Relaxed structures: HfTiN

In HfTiN, one Hf atom in 8 was replaced by Na, Zr or Nb. All runs used one cell of 24 atoms, in which the atoms and the lattice relaxed.

Na substituting for Hf in HfTiN (Cmmm), 1 in 8, relaxed in PBEsol (VASP):
{"group": "Imm2", "cell": {"a": 6.905, "b": 12.485, "c": 7.56}, "sites": [["Hf", "2a", 0, 0, 0.2936], ["Hf", "2a", 0, 0, 0.7118], ["Hf", "2b", 0, 0.5, 0.2993], ["Hf", "4d", 0, 0.245, 0.2864], ["Hf", "4d", 0, 0.2502, 0.703], ["N", "2a", 0, 0, 0.0055], ["N", "2b", 0, 0.5, 0.0086], ["N", "4d", 0, 0.1246, 0.504], ["N", "4d", 0, 0.2522, 0.9936], ["N", "4d", 0, 0.3702, 0.4909], ["Na", "2b", 0, 0.5, 0.71], ["Ti", "8e", 0.1984, 0.3774, 0.0076], ["Ti", "8e", 0.1997, 0.1274, 0.9962]]}

Zr substituting for Hf in HfTiN (Cmmm), 1 in 8, relaxed in PBEsol (VASP):
{"group": "Imm2", "cell": {"a": 6.958, "b": 12.494, "c": 7.487}, "sites": [["Hf", "2a", 0, 0, 0.292], ["Hf", "2a", 0, 0, 0.7084], ["Hf", "2b", 0, 0.5, 0.2933], ["Hf", "4d", 0, 0.2492, 0.2913], ["Hf", "4d", 0, 0.2498, 0.7078], ["N", "2a", 0, 0, 0.0003], ["N", "2b", 0, 0.5, 0.0033], ["N", "4d", 0, 0.1248, 0.5001], ["N", "4d", 0, 0.2502, 0.9995], ["N", "4d", 0, 0.3735, 0.4981], ["Ti", "8e", 0.1988, 0.3749, 0.0013], ["Ti", "8e", 0.1989, 0.1252, 0.9987], ["Zr", "2b", 0, 0.5, 0.7089]]}

Nb substituting for Hf in HfTiN (Cmmm), 1 in 8, relaxed in PBEsol (VASP):
{"group": "Imm2", "cell": {"a": 6.955, "b": 12.438, "c": 7.438}, "sites": [["Hf", "2a", 0, 0, 0.2922], ["Hf", "2a", 0, 0, 0.7078], ["Hf", "2b", 0, 0.5, 0.2913], ["Hf", "4d", 0, 0.2507, 0.7085], ["Hf", "4d", 0, 0.251, 0.2928], ["N", "2a", 0, 0, 0.0002], ["N", "2b", 0, 0.5, 0.9966], ["N", "4d", 0, 0.1253, 0.5001], ["N", "4d", 0, 0.2501, 0.0007], ["N", "4d", 0, 0.3759, 0.501], ["Nb", "2b", 0, 0.5, 0.7083], ["Ti", "8e", 0.1989, 0.3752, 0.9968], ["Ti", "8e", 0.1997, 0.1242, 0.0025]]}
